Magnetic moments of AgMnGeO4 (P6222)

The starting structure is that of LiAlSiO4 (P6222), with Al replaced by Mn, Li replaced by Ag, and Si replaced by Ge.

VASP relaxed the atoms and the lattice in PBE+U, with PBE PAW potentials (O, Mn_pv, Ge_d, Ag), a 520 eV cutoff, Gaussian smearing of 0.05 eV, U = 3.9 eV on Mn d and 4×4×3 k-points along the computed cell's own vectors. r2SCAN was run once at that geometry, with no U, from the same starting spins. The spins are collinear and spin–orbit coupling is left out, so no moment has an orbital part. An atom's moment is the part within a sphere round it, so the atoms' moments needn't add up to the cell's. In a test, such moments on V to Ni lay typically 0.2 to 0.4 μB from measured ordered moments. In a test, a search of spin orders like the one below ended with antiparallel spins for three in four known antiferromagnets, and with parallel ones for seven in eight ferromagnets.

Computing times, on virtual CPUs of a shared server
Method | k-points | Work | Runs | Total CPU time
PBE+U (VASP) | 4×4×3 | 1 cell of 21 atoms, relaxed | 4 | 58 min
r2SCAN (VASP) | 4×4×3 | 1 cell of 21 atoms, fixed geometry | 1 | 38 min
A total includes any relaxation, mostly from another method's geometry, and further runs for band edges, spin states, other properties or references, whose cells and meshes can differ.

A machine-learned potential finds that the relaxed structure, once disturbed, distorts and gains about 10 meV per atom or more. The atoms moved far, or the cell changed much in shape, as it relaxed. So its bonds may not be those of the starting structure. The PBE+U formation energy is against the pure elements, each relaxed by the same method but with no U on Mn. It includes the fitted corrections of Wang et al. (2021) that the Materials Project uses: −0.687 eV for each O and −1.668 eV for each Mn. In a test on known compounds, such values lay typically 0.05 eV per atom from measured enthalpies, and over 0.18 in one case of ten. It doesn't show whether the crystal is stable against other compounds.

The crystal is hexagonal (P6222). Its 21-atom cell in POSCAR format:
AgMnGeO4
1.0
6.3451 0 0
-3.1725 5.495 0
0 0 8.0873
O Mn Ge Ag
12 3 3 3
Direct
0.8358 0.5928 0.2988
0.4072 0.243 0.9654
0.757 0.1642 0.6321
0.1642 0.4072 0.2988
0.5928 0.757 0.9654
0.243 0.8358 0.6321
0.243 0.4072 0.7012
0.1642 0.757 0.0346
0.5928 0.8358 0.3679
0.757 0.5928 0.7012
0.8358 0.243 0.0346
0.4072 0.1642 0.3679
0.5 0 0
0 0.5 0.6667
0.5 0.5 0.3333
0.5 0 0.5
0 0.5 0.1667
0.5 0.5 0.8333
0 0 0.5
0 0 0.1667
0 0 0.8333

Spin moments in μB, in the same order of atoms:
PBE+U: 0.02 −0.03 −0.02 0.02 −0.03 −0.02 −0.03 −0.02 0.02 −0.03 −0.02 0.02 3.90 3.90 −3.90 0.00 0.00 0.01 0.00 0.00 −0.01
r2SCAN: 0.00 0.00 0.01 0.00 0.00 0.01 0.00 0.01 0.00 0.00 0.01 0.00 3.74 3.74 −3.74 0.00 0.00 0.01 0.00 0.00 0.00

Property | Method and value
Net spin moment of the 21-atom cell | PBE+U gives 4.00 μB, r2SCAN gives 4.00 μB
Formation energy | PBE+U gives −1.597 eV/atom
Volume | PBE+U gives 13.43 Å³ per atom

In PBE+U the state given has antiparallel spins that don't cancel, and a gap at the computed k-points. Its spins started with sizes of 5 μB on Mn. The crystal was first relaxed from a start with parallel spins, and one other pattern of signs was then tried at that geometry. That lay 1 meV per atom of Mn below the first state, so it was relaxed in its turn and is the one given. The first had parallel spins, with a net moment of 12.00 μB for this cell. So small a difference leaves the true order open. The relaxation kept the symmetry of the atoms and their starting spins. Any distortions of under 0.02 Å were then averaged out.